Relaxed structures: Al4PAs3

In Al4PAs3, every P atom was replaced by N or Sb. Each began in the structure of Al4PAs3, and the atoms and the lattice relaxed within its symmetry.

Al4NAs3 (Amm2), relaxed in PBEsol (VASP):
{"group": "Amm2", "cell": {"a": 3.768, "b": 7.629, "c": 10.645}, "sites": [["Al", "2b", 0.5, 0, 0.5024], ["Al", "2b", 0.5, 0, 0.9696], ["Al", "4d", 0, 0.2117, 0.7671], ["As", "2a", 0, 0, 0.3676], ["As", "4e", 0.5, 0.244, 0.1269], ["N", "2a", 0, 0, 0.8725]]}
